Relaxed structures from a DFT study of Au on Mo's site in MoS2 (P63/mmc)

They can include metastable forms and reference structures, such as a clean host or a free molecule. Learned potentials proposed many of the starting structures, and made any amorphous part.

A periodic cell (AuMo37S76, charge -3), relaxed in r2SCAN+rVV10:
114
Lattice="-11.1062 -8.2442 0 1.5866 -13.7404 0 -3.1732 -5.4962 12.4361" pbc="T T T"
S -9.52 -18.202 1.544
S -1.647 -15.615 1.532
S -7.936 -15.519 1.542
S -3.225 -12.858 1.519
S -9.52 -12.798 1.548
S -6.349 -12.825 1.543
S -7.878 -10.108 1.53
S -6.282 -7.365 1.521
S -3.146 -7.331 1.55
S 0.001 -7.27 1.543
S -7.808 -21.089 1.556
S -6.371 -18.32 1.573
S -4.786 -15.587 1.554
S -0.119 -12.841 1.56
S -11.112 -10.081 1.577
S -4.731 -10.093 1.557
S -1.558 -10.07 1.573
S -4.777 -4.606 1.555
S -1.597 -4.564 1.552
Au -9.516 -20.759 3.122
Mo -6.189 -20.161 3.109
Mo -4.778 -17.414 3.107
Mo -7.929 -17.32 3.103
Mo -0.104 -14.764 3.113
Mo -3.203 -14.672 3.109
Mo -9.52 -14.612 3.107
Mo -6.359 -14.632 3.107
Mo -11.11 -11.903 3.11
Mo -7.91 -11.906 3.108
Mo -4.764 -11.937 3.108
Mo -1.736 -11.916 3.11
Mo -9.419 -9.268 3.113
Mo -6.312 -9.178 3.109
Mo -3.148 -9.158 3.107
Mo -0.002 -9.07 3.104
Mo -4.737 -6.447 3.108
Mo -1.577 -6.381 3.108
Mo -3.207 -3.675 3.109
S -6.373 -18.317 4.64
S -11.111 -10.084 4.647
S -1.556 -10.068 4.641
S -7.799 -21.097 4.675
S -3.192 -18.347 4.661
S -9.519 -18.216 4.654
S -4.787 -15.588 4.661
S -1.65 -15.617 4.688
S -11.104 -15.518 4.67
S -7.938 -15.524 4.67
S -3.227 -12.858 4.699
S -9.519 -12.8 4.669
S -6.349 -12.826 4.673
S -0.131 -12.846 4.673
S -7.875 -10.111 4.69
S -4.729 -10.092 4.659
S -6.281 -7.365 4.697
S -3.146 -7.331 4.666
S -1.598 -4.566 4.667
S -11.108 -22.901 7.771
S -9.52 -20.152 7.763
S -6.344 -20.151 7.766
S -11.103 -17.403 7.759
S -7.934 -17.404 7.758
S -4.757 -17.401 7.772
S -1.586 -17.402 7.776
S -12.694 -14.653 7.771
S -9.52 -14.653 7.765
S -6.343 -14.656 7.77
S -3.171 -14.656 7.774
S -11.107 -11.909 7.771
S -7.933 -11.909 7.771
S -4.758 -11.908 7.772
S -1.586 -11.909 7.768
S -9.52 -9.162 7.768
S -6.345 -9.159 7.769
S -3.172 -9.158 7.768
S -4.758 -6.41 7.772
Mo -9.521 -23.816 9.328
Mo -11.105 -21.069 9.326
Mo -7.933 -21.069 9.322
Mo -12.69 -18.32 9.324
Mo -9.52 -18.319 9.318
Mo -6.347 -18.319 9.325
Mo -3.173 -18.321 9.332
Mo -11.105 -15.573 9.323
Mo -7.933 -15.573 9.322
Mo -4.758 -15.571 9.329
Mo -1.586 -15.57 9.335
Mo -12.693 -12.824 9.331
Mo -9.52 -12.825 9.329
Mo -6.345 -12.825 9.328
Mo -3.172 -12.826 9.33
Mo -7.934 -10.075 9.326
Mo -4.759 -10.076 9.328
Mo -6.346 -7.327 9.327
Mo -3.174 -7.328 9.328
S -11.106 -22.897 10.891
S -7.933 -22.897 10.884
S -12.69 -20.15 10.885
S -6.347 -20.151 10.88
S -9.517 -20.15 10.88
S -11.104 -17.405 10.879
S -7.935 -17.403 10.878
S -4.762 -17.403 10.887
S -1.586 -17.403 10.892
S -12.69 -14.658 10.885
S -9.518 -14.658 10.883
S -6.347 -14.656 10.885
S -3.171 -14.655 10.894
S -11.105 -11.907 10.888
S -7.932 -11.907 10.884
S -4.759 -11.908 10.886
S -6.346 -9.159 10.884
S -3.17 -9.161 10.884
S -4.76 -6.412 10.889

A periodic cell (AuMo37S76, charge -2, atomic moments summing to 0.9 μB), relaxed in r2SCAN+rVV10:
114
Lattice="-11.1062 -8.2442 0 1.5866 -13.7404 0 -3.1732 -5.4962 12.4361" pbc="T T T"
S -9.527 -18.189 1.543
S -1.648 -15.607 1.535
S -7.94 -15.522 1.547
S -3.229 -12.851 1.526
S -9.525 -12.795 1.548
S -6.351 -12.823 1.546
S -0.133 -12.844 1.549
S -7.877 -10.107 1.533
S -9.382 -7.357 1.547
S -6.284 -7.356 1.527
S -0.004 -7.268 1.549
S -6.376 -18.313 1.571
S -4.789 -15.583 1.55
S -11.112 -10.073 1.569
S -4.731 -10.086 1.553
S -1.563 -10.06 1.571
S -3.153 -7.323 1.55
S -4.778 -4.595 1.553
S -1.599 -4.559 1.55
Au -9.517 -20.746 3.107
Mo -6.21 -20.16 3.108
Mo -4.778 -17.406 3.109
Mo -7.939 -17.325 3.109
Mo -3.213 -14.671 3.109
Mo -0.102 -14.745 3.108
Mo -9.523 -14.608 3.109
Mo -6.359 -14.635 3.109
Mo -11.115 -11.899 3.109
Mo -7.918 -11.907 3.109
Mo -4.77 -11.925 3.109
Mo -1.724 -11.907 3.109
Mo -9.423 -9.251 3.108
Mo -6.309 -9.176 3.109
Mo -3.154 -9.15 3.109
Mo -0.002 -9.073 3.109
Mo -4.741 -6.432 3.109
Mo -1.586 -6.375 3.109
Mo -3.206 -3.671 3.109
S -6.375 -18.313 4.646
S -11.112 -10.073 4.648
S -1.563 -10.06 4.648
S -7.798 -21.097 4.668
S -3.192 -18.335 4.665
S -9.526 -18.189 4.675
S -4.789 -15.583 4.667
S -1.648 -15.607 4.682
S -11.11 -15.512 4.67
S -7.94 -15.523 4.671
S -3.229 -12.851 4.692
S -9.525 -12.794 4.67
S -6.351 -12.823 4.672
S -0.133 -12.843 4.666
S -7.877 -10.107 4.684
S -4.732 -10.086 4.664
S -6.285 -7.356 4.69
S -3.153 -7.323 4.668
S -1.599 -4.559 4.668
S -11.108 -22.902 7.772
S -9.52 -20.152 7.764
S -6.344 -20.151 7.767
S -11.105 -17.403 7.762
S -7.932 -17.403 7.762
S -4.757 -17.403 7.772
S -1.586 -17.403 7.777
S -12.694 -14.654 7.772
S -9.519 -14.655 7.768
S -6.343 -14.656 7.771
S -3.171 -14.657 7.774
S -11.107 -11.908 7.773
S -7.933 -11.908 7.771
S -4.758 -11.908 7.772
S -1.587 -11.909 7.77
S -9.52 -9.162 7.769
S -6.345 -9.16 7.77
S -3.173 -9.158 7.769
S -4.758 -6.409 7.773
Mo -9.52 -23.815 9.328
Mo -11.105 -21.069 9.326
Mo -7.933 -21.068 9.322
Mo -12.691 -18.319 9.325
Mo -9.519 -18.318 9.319
Mo -6.347 -18.319 9.325
Mo -3.173 -18.319 9.332
Mo -11.105 -15.573 9.324
Mo -7.932 -15.572 9.324
Mo -4.758 -15.571 9.329
Mo -1.586 -15.57 9.335
Mo -12.692 -12.823 9.332
Mo -9.519 -12.824 9.328
Mo -6.346 -12.823 9.328
Mo -3.172 -12.825 9.33
Mo -7.933 -10.075 9.326
Mo -4.759 -10.075 9.327
Mo -6.346 -7.327 9.326
Mo -3.173 -7.328 9.328
S -11.105 -22.898 10.889
S -7.933 -22.898 10.883
S -12.69 -20.151 10.883
S -9.518 -20.15 10.879
S -6.348 -20.151 10.88
S -11.104 -17.405 10.879
S -7.934 -17.404 10.879
S -4.762 -17.404 10.886
S -1.586 -17.403 10.891
S -12.69 -14.659 10.885
S -9.518 -14.658 10.881
S -6.347 -14.656 10.884
S -3.172 -14.655 10.892
S -11.104 -11.907 10.886
S -7.932 -11.907 10.883
S -4.759 -11.907 10.885
S -6.347 -9.16 10.883
S -3.171 -9.161 10.884
S -4.76 -6.413 10.886

A periodic cell (AuMo37S76, atomic moments summing to 0.9 μB), relaxed in r2SCAN+rVV10:
114
Lattice="-11.1062 -8.2442 0 1.5866 -13.7404 0 -3.1732 -5.4962 12.4361" pbc="T T T"
S -9.517 -18.181 1.543
S -4.798 -15.573 1.549
S -1.66 -15.607 1.536
S -7.946 -15.507 1.547
S -0.146 -12.86 1.538
S -9.543 -12.798 1.548
S -6.363 -12.81 1.55
S -3.234 -12.835 1.54
S -7.906 -10.1 1.537
S -9.404 -7.367 1.526
S -6.313 -7.344 1.535
S -1.611 -4.567 1.549
S -6.388 -18.309 1.574
S -11.129 -10.075 1.565
S -4.758 -10.071 1.55
S -1.588 -10.057 1.563
S -3.177 -7.318 1.55
S -0.019 -7.282 1.558
S -4.792 -4.585 1.553
Au -9.535 -20.702 3.101
Mo -6.256 -20.157 3.11
Mo -4.787 -17.396 3.111
Mo -7.972 -17.309 3.114
Mo -3.22 -14.667 3.11
Mo -0.117 -14.728 3.108
Mo -9.534 -14.61 3.112
Mo -6.361 -14.626 3.111
Mo -11.131 -11.902 3.11
Mo -7.945 -11.903 3.11
Mo -4.783 -11.901 3.11
Mo -1.701 -11.897 3.11
Mo -9.455 -9.226 3.108
Mo -6.338 -9.169 3.11
Mo -3.179 -9.146 3.111
Mo -0.013 -9.102 3.115
Mo -4.763 -6.416 3.111
Mo -1.609 -6.384 3.111
Mo -3.212 -3.673 3.11
S -6.386 -18.31 4.65
S -7.826 -21.103 4.685
S -3.204 -18.325 4.668
S -9.518 -18.171 4.691
S -4.796 -15.573 4.672
S -1.658 -15.606 4.683
S -11.127 -15.522 4.666
S -7.945 -15.504 4.677
S -0.139 -12.855 4.674
S -9.544 -12.796 4.673
S -6.363 -12.809 4.671
S -3.234 -12.835 4.681
S -11.13 -10.073 4.653
S -7.908 -10.099 4.682
S -4.759 -10.071 4.671
S -1.591 -10.058 4.662
S -6.314 -7.343 4.685
S -3.177 -7.317 4.671
S -1.611 -4.565 4.671
S -11.108 -22.902 7.773
S -9.519 -20.151 7.768
S -6.344 -20.152 7.771
S -11.106 -17.403 7.768
S -7.931 -17.402 7.769
S -4.758 -17.404 7.774
S -1.586 -17.404 7.778
S -12.693 -14.655 7.774
S -9.518 -14.656 7.771
S -6.343 -14.655 7.773
S -3.171 -14.657 7.776
S -11.107 -11.908 7.774
S -7.932 -11.908 7.773
S -4.758 -11.908 7.774
S -1.587 -11.909 7.772
S -9.519 -9.161 7.771
S -6.345 -9.16 7.773
S -3.172 -9.159 7.773
S -4.758 -6.41 7.775
Mo -9.519 -23.815 9.328
Mo -11.104 -21.068 9.327
Mo -7.932 -21.067 9.325
Mo -12.691 -18.319 9.327
Mo -9.518 -18.318 9.323
Mo -6.346 -18.319 9.328
Mo -3.172 -18.319 9.332
Mo -11.104 -15.572 9.326
Mo -7.931 -15.571 9.327
Mo -4.757 -15.57 9.33
Mo -1.585 -15.57 9.334
Mo -12.692 -12.823 9.331
Mo -9.518 -12.824 9.327
Mo -6.345 -12.823 9.329
Mo -3.172 -12.824 9.33
Mo -7.932 -10.075 9.328
Mo -4.758 -10.075 9.329
Mo -6.345 -7.327 9.328
Mo -3.172 -7.327 9.329
S -11.103 -22.898 10.886
S -7.933 -22.899 10.882
S -12.69 -20.152 10.884
S -9.518 -20.15 10.88
S -6.347 -20.152 10.882
S -11.104 -17.404 10.881
S -7.933 -17.403 10.881
S -4.761 -17.404 10.885
S -1.585 -17.403 10.889
S -12.69 -14.658 10.885
S -9.518 -14.657 10.882
S -6.346 -14.655 10.884
S -3.172 -14.654 10.888
S -11.104 -11.907 10.884
S -7.932 -11.908 10.883
S -4.759 -11.908 10.885
S -6.346 -9.161 10.883
S -3.171 -9.16 10.884
S -4.76 -6.414 10.885

A periodic cell (AuMo17S36, charge -1), relaxed in r2SCAN+rVV10:
54
Lattice="9.5196 0 0 4.7598 8.2442 0 0 0 12.4361" pbc="T T T"
S 7.74 0.785 1.466
S 4.697 0.873 1.521
S 6.304 3.62 1.54
S 4.7 6.397 1.547
S 7.908 6.391 1.486
S 11.024 6.373 1.498
S 1.575 0.79 1.556
S 3.128 3.636 1.556
S 9.424 3.723 1.556
Mo 3.183 1.778 3.103
Mo 6.259 1.771 3.068
Au 9.937 2.07 3.147
Mo 4.717 4.554 3.089
Mo 11.068 4.632 3.104
Mo 7.839 4.655 3.1
Mo 6.372 7.194 3.1
Mo 9.459 7.281 3.089
Mo 12.57 7.256 3.066
S 7.789 0.812 4.627
S 3.143 3.643 4.643
S 6.303 3.603 4.629
S 4.686 6.401 4.624
S 1.629 0.77 4.697
S 4.731 0.875 4.651
S 9.43 3.775 4.694
S 7.915 6.395 4.703
S 11.047 6.403 4.675
S 3.165 1.829 7.761
S 6.338 1.826 7.759
S 9.509 1.827 7.759
S 4.751 4.576 7.759
S 7.922 4.575 7.764
S 11.098 4.577 7.761
S 6.336 7.323 7.763
S 9.512 7.327 7.763
S 12.682 7.326 7.759
Mo 1.58 0.916 9.315
Mo 4.755 0.917 9.317
Mo 7.925 0.914 9.317
Mo 3.167 3.663 9.316
Mo 6.339 3.66 9.317
Mo 9.514 3.662 9.315
Mo 4.751 6.411 9.316
Mo 7.927 6.411 9.317
Mo 11.102 6.41 9.318
S 3.163 1.828 10.872
S 6.338 1.826 10.875
S 9.51 1.827 10.872
S 4.75 4.575 10.873
S 7.923 4.575 10.87
S 11.098 4.574 10.871
S 6.336 7.325 10.869
S 9.513 7.325 10.872
S 12.684 7.325 10.875

A periodic cell (AuMo17S36, charge -1), relaxed in r2SCAN+rVV10:
54
Lattice="9.5196 0 0 4.7598 8.2442 0 0 0 12.4361" pbc="T T T"
S 9.537 4.175 1.263
S 1.63 0.801 1.588
S 7.904 0.806 1.571
S 4.771 0.911 1.593
S 3.173 3.603 1.581
S 6.372 3.608 1.587
S 4.763 6.351 1.631
S 7.896 6.497 1.58
S 11.164 6.506 1.591
Au 9.505 2.232 2.6
Mo 4.767 4.514 3.144
Mo 7.994 4.645 3.066
Mo 11.067 4.622 3.061
Mo 9.519 7.343 3.147
Mo 3.167 1.745 3.157
Mo 6.366 1.747 3.16
Mo 6.334 7.235 3.215
Mo 12.717 7.24 3.207
S 6.428 3.615 4.649
S 1.658 0.808 4.738
S 7.906 0.821 4.726
S 4.769 0.904 4.702
S 3.121 3.613 4.651
S 9.515 3.812 4.675
S 7.955 6.376 4.707
S 11.091 6.366 4.695
S 4.764 6.299 4.755
S 3.18 1.831 7.744
S 6.356 1.829 7.743
S 4.767 4.576 7.746
S 7.941 4.579 7.747
S 11.112 4.58 7.745
S 6.353 7.333 7.744
S 9.527 7.332 7.744
S 12.701 7.333 7.741
S 9.528 1.837 7.75
Mo 1.597 0.921 9.303
Mo 4.771 0.92 9.302
Mo 7.944 0.921 9.303
Mo 3.185 3.665 9.301
Mo 6.355 3.664 9.3
Mo 9.53 3.673 9.307
Mo 4.771 6.415 9.298
Mo 7.941 6.418 9.298
Mo 11.119 6.418 9.298
S 7.93 4.586 10.85
S 3.181 1.831 10.86
S 6.354 1.83 10.859
S 9.527 1.836 10.863
S 4.768 4.58 10.857
S 11.123 4.587 10.851
S 6.351 7.328 10.855
S 9.527 7.327 10.857
S 12.703 7.327 10.853

A periodic cell (AuMo17S36, charge -1), relaxed in r2SCAN+rVV10:
54
Lattice="9.5196 0 0 4.7598 8.2442 0 0 0 12.4361" pbc="T T T"
S 1.722 0.782 1.343
S 9.439 3.941 1.423
S 4.776 0.995 1.543
S 3.11 3.736 1.509
S 4.655 6.469 1.536
S 7.918 6.458 1.469
S 11.066 6.559 1.503
S 6.289 3.7 1.582
S 7.918 0.998 1.665
Au 9.871 2.169 2.887
Mo 3.136 1.85 3.034
Mo 11.019 4.74 3.035
Mo 6.332 7.291 3.007
Mo 4.679 4.646 3.088
Mo 7.816 4.749 3.115
Mo 12.58 7.35 3.149
Mo 9.455 7.392 3.08
Mo 6.263 1.896 3.173
S 1.513 0.929 4.543
S 4.649 0.977 4.645
S 3.063 3.713 4.588
S 9.376 3.83 4.598
S 4.711 6.488 4.623
S 6.257 3.755 4.673
S 7.858 6.529 4.668
S 10.992 6.453 4.68
S 7.721 0.872 4.777
S 3.165 1.833 7.723
S 6.342 1.833 7.72
S 9.517 1.833 7.724
S 4.751 4.58 7.723
S 7.928 4.581 7.721
S 11.101 4.581 7.722
S 6.339 7.334 7.726
S 9.515 7.333 7.722
S 12.689 7.33 7.719
Mo 1.585 0.921 9.284
Mo 4.76 0.923 9.277
Mo 7.931 0.92 9.275
Mo 3.17 3.668 9.279
Mo 6.342 3.667 9.277
Mo 9.518 3.67 9.278
Mo 4.755 6.416 9.278
Mo 7.93 6.418 9.275
Mo 11.106 6.418 9.276
S 3.173 1.834 10.835
S 6.345 1.832 10.835
S 9.512 1.835 10.837
S 4.755 4.58 10.836
S 7.924 4.582 10.826
S 11.102 4.585 10.832
S 6.34 7.326 10.832
S 9.516 7.332 10.831
S 12.687 7.332 10.833

A periodic cell (AuMo37S76, charge +1), relaxed in r2SCAN+rVV10:
114
Lattice="-11.1062 -8.2442 0 1.5866 -13.7404 0 -3.1732 -5.4962 12.4361" pbc="T T T"
S -9.496 -18.158 1.437
S -6.293 -18.336 1.518
S -4.717 -15.571 1.534
S -1.563 -15.585 1.548
S -7.875 -15.514 1.512
S -9.487 -12.805 1.537
S -6.302 -12.825 1.539
S -3.153 -12.833 1.538
S -7.862 -10.107 1.545
S -4.719 -10.083 1.542
S -1.579 -10.064 1.515
S -6.273 -7.349 1.54
S -3.132 -7.308 1.527
S 0.017 -7.261 1.508
S -4.718 -4.576 1.536
S -1.543 -4.559 1.543
S -7.809 -21.104 1.606
S -0.007 -12.811 1.617
S -11.06 -10.062 1.597
Mo -7.917 -17.374 3.011
Mo 0.022 -9.111 3.023
Mo -6.208 -20.142 3.113
Mo -4.726 -17.399 3.085
Mo -6.298 -14.65 3.092
Mo -3.143 -14.665 3.107
Mo -0.043 -14.703 3.148
Mo -9.483 -14.636 3.077
Mo -11.065 -11.914 3.115
Mo -7.886 -11.928 3.104
Mo -4.724 -11.915 3.103
Mo -1.643 -11.857 3.108
Mo -6.287 -9.179 3.109
Mo -3.133 -9.139 3.086
Mo -4.707 -6.41 3.095
Mo -1.554 -6.389 3.09
Mo -3.138 -3.67 3.104
Mo -9.378 -9.23 3.152
Au -9.454 -20.694 3.267
S -9.501 -18.338 4.527
S -6.331 -18.308 4.622
S -11.068 -15.565 4.628
S -7.9 -15.583 4.619
S -1.545 -10.036 4.629
S -3.147 -18.32 4.653
S -4.733 -15.583 4.656
S -1.6 -15.62 4.688
S -9.479 -12.842 4.661
S -6.303 -12.842 4.66
S -3.159 -12.827 4.678
S -11.064 -10.102 4.685
S -7.825 -10.145 4.694
S -4.698 -10.077 4.659
S -6.253 -7.339 4.672
S -3.126 -7.315 4.653
S -1.548 -4.585 4.664
S -7.69 -21.182 4.776
S -0.129 -12.903 4.764
S -11.105 -22.905 7.769
S -9.515 -20.154 7.761
S -6.339 -20.152 7.769
S -11.103 -17.404 7.763
S -7.931 -17.404 7.761
S -4.757 -17.404 7.767
S -1.584 -17.404 7.77
S -12.692 -14.656 7.769
S -9.518 -14.657 7.764
S -6.343 -14.656 7.764
S -3.17 -14.655 7.768
S -11.105 -11.909 7.77
S -7.931 -11.908 7.768
S -4.757 -11.906 7.766
S -1.586 -11.905 7.768
S -9.516 -9.165 7.77
S -6.343 -9.159 7.77
S -3.17 -9.157 7.768
S -4.756 -6.411 7.77
Mo -9.518 -23.818 9.325
Mo -11.103 -21.069 9.319
Mo -7.93 -21.069 9.32
Mo -12.69 -18.318 9.322
Mo -9.516 -18.321 9.317
Mo -6.344 -18.319 9.321
Mo -3.17 -18.32 9.324
Mo -11.103 -15.573 9.32
Mo -7.93 -15.574 9.318
Mo -4.757 -15.572 9.321
Mo -1.585 -15.571 9.326
Mo -12.691 -12.825 9.325
Mo -9.517 -12.826 9.322
Mo -6.344 -12.824 9.321
Mo -3.171 -12.823 9.322
Mo -7.929 -10.078 9.325
Mo -4.757 -10.075 9.323
Mo -6.342 -7.327 9.325
Mo -3.171 -7.327 9.326
S -11.104 -22.897 10.878
S -7.931 -22.899 10.877
S -12.689 -20.153 10.875
S -9.516 -20.152 10.872
S -6.344 -20.15 10.876
S -11.101 -17.405 10.873
S -7.931 -17.404 10.873
S -4.758 -17.404 10.878
S -1.585 -17.403 10.88
S -12.688 -14.656 10.879
S -9.516 -14.658 10.874
S -6.345 -14.656 10.873
S -3.173 -14.653 10.877
S -11.104 -11.912 10.88
S -7.93 -11.91 10.877
S -4.758 -11.907 10.876
S -6.343 -9.16 10.879
S -3.17 -9.159 10.879
S -4.758 -6.409 10.882

A periodic cell (AuMo17S36, charge +1), relaxed in r2SCAN+rVV10:
54
Lattice="9.5196 0 0 4.7598 8.2442 0 0 0 12.4361" pbc="T T T"
S 7.746 0.838 1.39
S 4.687 0.923 1.508
S 6.323 3.7 1.513
S 4.747 6.423 1.511
S 7.922 6.449 1.462
S 11.039 6.404 1.503
S 1.565 0.871 1.625
S 3.119 3.669 1.575
S 9.44 3.742 1.617
Mo 6.291 1.836 3.003
Mo 12.64 7.325 3
Mo 3.205 1.81 3.137
Mo 4.732 4.599 3.08
Mo 7.824 4.733 3.11
Mo 11.071 4.678 3.135
Mo 6.385 7.211 3.11
Mo 9.481 7.346 3.083
Au 9.92 2.105 3.301
S 7.967 0.969 4.48
S 4.815 0.933 4.641
S 6.324 3.651 4.617
S 4.702 6.447 4.617
S 11.115 6.508 4.641
S 3.166 3.697 4.663
S 7.938 6.456 4.743
S 1.737 0.807 4.769
S 9.473 3.922 4.766
S 3.173 1.827 7.774
S 6.345 1.827 7.774
S 9.515 1.827 7.77
S 4.756 4.575 7.776
S 7.925 4.576 7.78
S 11.106 4.578 7.774
S 6.342 7.321 7.781
S 9.518 7.326 7.777
S 12.69 7.325 7.775
Mo 1.587 0.917 9.326
Mo 4.761 0.917 9.329
Mo 7.933 0.916 9.33
Mo 3.173 3.663 9.329
Mo 6.345 3.662 9.331
Mo 9.521 3.662 9.324
Mo 4.758 6.41 9.33
Mo 7.934 6.412 9.332
Mo 11.109 6.412 9.33
S 3.169 1.826 10.883
S 6.343 1.827 10.882
S 9.517 1.829 10.88
S 4.753 4.573 10.883
S 7.933 4.573 10.881
S 11.101 4.574 10.882
S 6.342 7.328 10.882
S 9.521 7.325 10.881
S 12.689 7.323 10.882

A periodic cell (AuMo37S76, charge +1), relaxed in r2SCAN+rVV10:
114
Lattice="-11.1062 -8.2442 0 1.5866 -13.7404 0 -3.1732 -5.4962 12.4361" pbc="T T T"
S -0.173 -12.885 1.409
S -4.799 -15.568 1.522
S -1.655 -15.598 1.496
S -7.951 -15.523 1.538
S -9.544 -12.8 1.531
S -6.378 -12.803 1.526
S -3.258 -12.815 1.492
S -11.114 -10.07 1.509
S -7.931 -10.07 1.533
S -4.786 -10.056 1.522
S -1.615 -10.028 1.507
S -6.34 -7.316 1.539
S -3.194 -7.3 1.529
S -0.021 -7.274 1.528
S -4.797 -4.562 1.53
S -1.621 -4.56 1.517
S -7.923 -21.089 1.621
S -6.381 -18.31 1.59
S -9.563 -18.248 1.617
Mo -0.059 -14.643 2.998
Mo -1.643 -11.906 2.998
Mo -6.27 -20.178 3.148
Mo -4.775 -17.378 3.105
Mo -7.948 -17.277 3.144
Mo -9.537 -14.612 3.099
Mo -6.358 -14.623 3.091
Mo -3.213 -14.641 3.061
Mo -11.145 -11.888 3.076
Mo -7.951 -11.892 3.093
Mo -4.794 -11.887 3.078
Mo -9.519 -9.231 3.106
Mo -6.349 -9.145 3.099
Mo -3.203 -9.142 3.076
Mo -0.094 -9.066 3.102
Mo -4.766 -6.386 3.095
Mo -1.608 -6.376 3.087
Mo -3.207 -3.655 3.08
Au -9.08 -19.859 3.294
S 0.012 -12.775 4.496
S -4.768 -15.541 4.649
S -1.61 -15.539 4.605
S -9.557 -12.784 4.649
S -6.359 -12.798 4.648
S -3.187 -12.805 4.61
S -11.162 -10.052 4.614
S -4.767 -10.069 4.648
S -1.621 -10.078 4.614
S -3.183 -7.312 4.644
S -1.621 -4.549 4.644
S -6.341 -18.283 4.679
S -3.185 -18.294 4.655
S -11.142 -15.506 4.666
S -7.933 -15.468 4.681
S -7.926 -10.085 4.668
S -6.284 -7.33 4.683
S -7.763 -21.162 4.776
S -9.548 -18.068 4.777
S -11.106 -22.899 7.764
S -9.518 -20.151 7.762
S -6.341 -20.151 7.769
S -11.109 -17.402 7.769
S -7.929 -17.4 7.767
S -4.757 -17.404 7.766
S -1.587 -17.404 7.766
S -12.693 -14.655 7.767
S -9.52 -14.654 7.768
S -6.344 -14.655 7.767
S -3.171 -14.656 7.763
S -11.107 -11.906 7.767
S -7.934 -11.908 7.767
S -4.758 -11.909 7.763
S -1.584 -11.909 7.762
S -9.521 -9.163 7.77
S -6.347 -9.161 7.767
S -3.172 -9.161 7.765
S -4.758 -6.412 7.768
Mo -9.522 -23.817 9.325
Mo -11.106 -21.068 9.319
Mo -7.932 -21.068 9.321
Mo -12.694 -18.322 9.321
Mo -9.519 -18.32 9.319
Mo -6.344 -18.319 9.322
Mo -3.174 -18.322 9.324
Mo -11.107 -15.571 9.323
Mo -7.932 -15.571 9.323
Mo -4.758 -15.573 9.321
Mo -1.586 -15.572 9.319
Mo -12.694 -12.823 9.322
Mo -9.521 -12.823 9.323
Mo -6.346 -12.824 9.321
Mo -3.172 -12.825 9.319
Mo -7.934 -10.077 9.323
Mo -4.76 -10.078 9.319
Mo -6.344 -7.33 9.323
Mo -3.173 -7.329 9.322
S -11.108 -22.898 10.878
S -7.934 -22.899 10.878
S -12.692 -20.153 10.875
S -9.519 -20.151 10.874
S -6.345 -20.151 10.877
S -11.106 -17.404 10.875
S -7.933 -17.403 10.876
S -4.76 -17.403 10.877
S -1.587 -17.403 10.877
S -12.692 -14.654 10.878
S -9.52 -14.654 10.877
S -6.344 -14.655 10.875
S -3.17 -14.655 10.876
S -11.108 -11.908 10.88
S -7.932 -11.908 10.877
S -4.758 -11.909 10.874
S -6.345 -9.162 10.877
S -3.174 -9.161 10.875
S -4.759 -6.414 10.878

A periodic cell (AuMo17S36, charge +1), relaxed in r2SCAN+rVV10:
54
Lattice="9.5196 0 0 4.7598 8.2442 0 0 0 12.4361" pbc="T T T"
S 1.691 0.807 1.53
S 4.787 0.911 1.544
S 9.482 3.825 1.524
S 7.96 6.433 1.471
S 11.111 6.441 1.538
S 7.896 0.887 1.566
S 3.17 3.663 1.563
S 6.347 3.658 1.554
S 4.754 6.406 1.553
Mo 3.23 1.788 3.108
Mo 6.324 1.823 3.113
Au 9.965 2.093 3.099
Mo 4.76 4.575 3.109
Mo 7.845 4.706 3.108
Mo 11.097 4.657 3.105
Mo 6.403 7.186 3.107
Mo 9.513 7.327 3.109
Mo 12.677 7.3 3.112
S 1.681 0.81 4.681
S 4.782 0.909 4.676
S 7.885 0.88 4.666
S 3.168 3.661 4.652
S 6.349 3.66 4.665
S 9.482 3.821 4.682
S 4.756 6.404 4.667
S 7.959 6.431 4.744
S 11.108 6.436 4.678
S 3.178 1.833 7.774
S 6.35 1.833 7.772
S 9.524 1.834 7.774
S 4.761 4.581 7.775
S 7.936 4.582 7.775
S 11.111 4.583 7.772
S 6.35 7.332 7.777
S 9.526 7.333 7.775
S 12.697 7.332 7.773
Mo 1.596 0.923 9.328
Mo 4.769 0.924 9.326
Mo 7.942 0.923 9.326
Mo 3.181 3.67 9.326
Mo 6.354 3.669 9.327
Mo 9.529 3.671 9.325
Mo 4.767 6.419 9.326
Mo 7.943 6.42 9.326
Mo 11.116 6.419 9.326
S 3.178 1.834 10.881
S 6.351 1.833 10.88
S 9.523 1.835 10.879
S 4.761 4.581 10.878
S 7.938 4.582 10.876
S 11.109 4.583 10.879
S 6.349 7.33 10.878
S 9.527 7.331 10.878
S 12.696 7.331 10.88
